Computed properties of Zn3Si2GeN6 (C2/m)

Zn3Si2GeN6 was modelled from ZnSiN2 (R-3m; itself made from InN by substitution) by replacing 33.3% of the Si by Ge in an ordered pattern.

How was it computed?
We optimised the atoms and lattice with plane-wave PBEsol in VASP, keeping the symmetry. We then ran the hybrid HSE06@PBE (GPAW) and r2SCAN (VASP) on the result.

Computing times, on virtual CPUs of a shared Intel Xeon server
Method | k-points | One run
PBEsol (VASP) | 6×6×5 | not given
r2SCAN (VASP) | 6×6×5 | not given
HSE06@PBE (GPAW) | 4×4×3 | 5.4 min on 4 CPUs
One run is the wall time to compute the 12-atom cell from scratch, at fixed geometry with those k-points, plus any analysis of its bands, orbitals and charges, which differs between methods.

Where are the atoms?
The crystal is monoclinic, C2/m (No. 12), with a = 4.968 Å, b = 8.607 Å, c = 5.251 Å, β = 108.3°. Its sites are N 8j (0.242, 0.173, 0.207), 4i (0.723, 0, 0.210); Ge 2a (0, 0, 0); Si 4g (0, 0.333, 0); Zn 2d (0, 1/2, 1/2), 4h (0, 0.168, 1/2).

What is known of its stability?
At 0 K, PBEsol finds no imaginary vibration at the zone centre. Its PBEsol energy of mixing from ZnSiN2 and ZnGeN2 in the R-3m structure is +11 meV/atom.

What does the calculation predict?
Band gap (eV): PBEsol gives 1.54, HSE06@PBE gives 2.82, r2SCAN gives 2.12
Formation energy (eV/atom): PBEsol gives −0.319
Volume per atom (Å³): PBEsol gives 8.88
Mean static permittivity: PBEsol gives 48.9
Bulk modulus (GPa): PBEsol gives 237
Harmonic-mean hole mass (m_e): PBEsol gives 0.73

In PBEsol the gap is direct in this ordered cell; the valence edge is mainly N p. Local-orbital LDA in the program CP2K disagrees on the formation energy, giving −0.518 eV/atom. The machine-learned potential MACE-MPA-0 has no result, as it relaxes the crystal to another structure.